Computed properties of BaMoPO6 (P-31c)

This crystal was modelled from BaMoAsO6 (P312) by rearranging the As and Mo atoms into a pattern of space group P-31c, then replacing As by P.

r2SCAN: meta-GGA DFT (VASP), gave the structure
HSE06: hybrid DFT (VASP), at the r2SCAN geometry
PBEsol: plane-wave DFT (VASP), relaxed for itself

Computing times, on virtual CPUs of a shared Intel Xeon server
Method | k-points | One run
r2SCAN (VASP) | 7×7×3 | not given
PBEsol (VASP) | 7×7×3 | not given
HSE06 (VASP) | 4×4×2 | not given
PBEsol+DMFT (w2dynamics) | 8×8×4 | 29 min on 8 CPUs
One run is the wall time to compute the 18-atom cell from scratch, at fixed geometry with those k-points, plus any analysis of its bands, orbitals and charges, which differs between methods. DMFT's k-points and times are for primitive cells, which can have fewer atoms, and one run covers its bands and all the iterations of its loop.

The formation energy's elemental references include orthorhombic P. Bulk BaMoPO6 was computed with parallel spins. At its relaxed geometry under PBEsol, one antiparallel start ends within 15 meV per magnetic atom, so the true order is left open.

data_BaMoPO6
_symmetry_space_group_name_H-M 'P-31c'
_symmetry_Int_Tables_number 163
_cell_length_a 5.011
_cell_length_b 5.011
_cell_length_c 11.317
_cell_angle_alpha 90
_cell_angle_beta 90
_cell_angle_gamma 120
loop_
_atom_site_label
_atom_site_fract_x
_atom_site_fract_y
_atom_site_fract_z
O1 0.4144 0.0361 0.1608
P1 0.6667 0.3333 0.25
Mo1 0.3333 0.6667 0.25
Ba1 0 0 0

Ba has 6 O at 2.70 Å; Mo has 6 O at 1.96 Å; P has 6 O at 1.72 Å.

Property | r2SCAN | HSE06 | PBEsol
Band gap (eV) | 1.05 | 2.34 | 0.13
Formation energy (eV/atom) | −2.466 | n/a | −2.360
Spin moment per atom (μB) | 0.11 | 0.11 | 0.11
Volume per atom (Å³) | 13.67 | n/a | 13.51
Harmonic-mean electron mass (m_e) | 1.337 | n/a | n/a

In r2SCAN the valence edge is mainly Mo d and O p; the conduction edge is mainly Mo d. Dynamical mean-field theory (PBEsol+DMFT in w2dynamics; U = 3.7 eV and J = 0.53 eV on Mo d; a static U of 8 eV on O p and 2 eV on P p) describes the paramagnet at 600 K. Such results depend on U and J, and a gap is typically 0.6 eV off. The paramagnet is an insulator, whose states are 76% Mo d just below the gap and 73% just above. It has a gap of about 0.5 eV and unscreened d moments of up to 0.9 μB.

At 0 K, the machine-learned potential PET-OMat-S finds no imaginary vibration in a supercell of 72 atoms.